Relaxed structures: Mg2Y3Ag

One point defect at a time was put into Mg2Y3Ag: Mg vacancy; Mg-on-Y antisite (14-fold site); Ag vacancy. The perfect cell has 24 atoms. Its lattice was held, and the atoms relaxed.

Mg2Y3Ag (P4/mmm), relaxed in PBEsol:
{"group": "P4/mmm", "cell": {"a": 3.689, "c": 11.107}, "sites": [["Ag", "1d", 0.5, 0.5, 0.5], ["Mg", "2h", 0.5, 0.5, 0.1691], ["Y", "1a", 0, 0, 0], ["Y", "2g", 0, 0, 0.3452]]}

Mg2Y3Ag (P4/mmm), relaxed in r2SCAN+D3(BJ):
{"group": "P4/mmm", "cell": {"a": 3.711, "c": 11.203}, "sites": [["Ag", "1d", 0.5, 0.5, 0.5], ["Mg", "2h", 0.5, 0.5, 0.1689], ["Y", "1a", 0, 0, 0], ["Y", "2g", 0, 0, 0.345]]}

A neutral Mg vacancy in Mg2Y3Ag (P4/mmm), 24-atom cell, relaxed in r2SCAN (doubtful: the result may have an error that comes from the set-up or the analysis):
{"group": "I4mm", "cell": {"a": 7.467, "c": 22.617}, "sites": [["Ag", "2a", 0, 0, 0.504], ["Ag", "2a", 0, 0, 0.997], ["Ag", "4b", 0, 0.5, 0.498], ["Mg", "2a", 0, 0, 0.1629], ["Mg", "2a", 0, 0, 0.6673], ["Mg", "2a", 0, 0, 0.8343], ["Mg", "4b", 0, 0.5, 0.1666], ["Mg", "4b", 0, 0.5, 0.3352], ["Y", "8c", 0.2441, 0.2441, 0.2525], ["Y", "8c", 0.2458, 0.2458, 0.4213], ["Y", "8c", 0.2489, 0.2489, 0.5763]]}

A neutral Mg vacancy in Mg2Y3Ag (P4/mmm), 24-atom cell, relaxed in PBEsol (doubtful: the result may have an error that comes from the set-up or the analysis):
{"group": "I4mm", "cell": {"a": 7.378, "c": 22.215}, "sites": [["Ag", "2a", 0, 0, 0.5042], ["Ag", "2a", 0, 0, 0.9966], ["Ag", "4b", 0, 0.5, 0.4981], ["Mg", "2a", 0, 0, 0.1629], ["Mg", "2a", 0, 0, 0.6676], ["Mg", "2a", 0, 0, 0.8344], ["Mg", "4b", 0, 0.5, 0.1666], ["Mg", "4b", 0, 0.5, 0.335], ["Y", "8c", 0.2445, 0.2445, 0.2521], ["Y", "8c", 0.2452, 0.2452, 0.4211], ["Y", "8c", 0.2492, 0.2492, 0.5769]]}

A neutral Mg-on-Y antisite (14-fold site) in Mg2Y3Ag (P4/mmm), 24-atom cell, relaxed in r2SCAN:
{"group": "I4mm", "cell": {"a": 7.467, "c": 22.617}, "sites": [["Ag", "8c", 0.2487, 0.2487, 0.7488], ["Mg", "2a", 0, 0, 0.174], ["Mg", "8c", 0.237, 0.237, 0.0876], ["Mg", "8c", 0.2435, 0.2435, 0.4144], ["Y", "2a", 0, 0, 0.3215], ["Y", "2a", 0, 0, 0.5055], ["Y", "2a", 0, 0, 0.6703], ["Y", "2a", 0, 0, 0.8241], ["Y", "2a", 0, 0, 0.9955], ["Y", "4b", 0, 0.5, 0.001], ["Y", "4b", 0, 0.5, 0.1743], ["Y", "4b", 0, 0.5, 0.3277]]}

A neutral Mg-on-Y antisite (14-fold site) in Mg2Y3Ag (P4/mmm), 24-atom cell, relaxed in PBEsol:
{"group": "I4mm", "cell": {"a": 7.378, "c": 22.215}, "sites": [["Ag", "8c", 0.2499, 0.2499, 0.2489], ["Mg", "2a", 0, 0, 0.175], ["Mg", "8c", 0.239, 0.239, 0.0872], ["Mg", "8c", 0.2452, 0.2452, 0.4145], ["Y", "2a", 0, 0, 0.3233], ["Y", "2a", 0, 0, 0.504], ["Y", "2a", 0, 0, 0.6705], ["Y", "2a", 0, 0, 0.8244], ["Y", "2a", 0, 0, 0.9961], ["Y", "4b", 0, 0.5, 0.0004], ["Y", "4b", 0, 0.5, 0.1741], ["Y", "4b", 0, 0.5, 0.3276]]}

A neutral Ag vacancy in Mg2Y3Ag (P4/mmm), 24-atom cell, relaxed in r2SCAN:
{"group": "I4/mmm", "cell": {"a": 7.467, "c": 22.617}, "sites": [["Ag", "2a", 0, 0, 0], ["Ag", "4c", 0, 0.5, 0], ["Mg", "4e", 0, 0, 0.1647], ["Mg", "4e", 0, 0, 0.3334], ["Mg", "8g", 0, 0.5, 0.1649], ["Y", "8f", 0.25, 0.25, 0.25], ["Y", "16m", 0.2494, 0.2494, 0.4235]]}

A neutral Ag vacancy in Mg2Y3Ag (P4/mmm), 24-atom cell, relaxed in PBEsol:
{"group": "I4/mmm", "cell": {"a": 7.378, "c": 22.215}, "sites": [["Ag", "2a", 0, 0, 0], ["Ag", "4c", 0, 0.5, 0], ["Mg", "4e", 0, 0, 0.1644], ["Mg", "4e", 0, 0, 0.3336], ["Mg", "8g", 0, 0.5, 0.165], ["Y", "8f", 0.25, 0.25, 0.25], ["Y", "16m", 0.2491, 0.2491, 0.4233]]}

A neutral Ag vacancy in Mg2Y3Ag (P4/mmm), 24-atom cell, relaxed in r2SCAN+D3(BJ):
{"group": "I4/mmm", "cell": {"a": 7.423, "c": 22.407}, "sites": [["Ag", "2a", 0, 0, 0], ["Ag", "4c", 0, 0.5, 0], ["Mg", "4e", 0, 0, 0.1646], ["Mg", "4e", 0, 0, 0.3333], ["Mg", "8g", 0, 0.5, 0.165], ["Y", "8f", 0.25, 0.25, 0.25], ["Y", "16m", 0.2487, 0.2487, 0.4233]]}
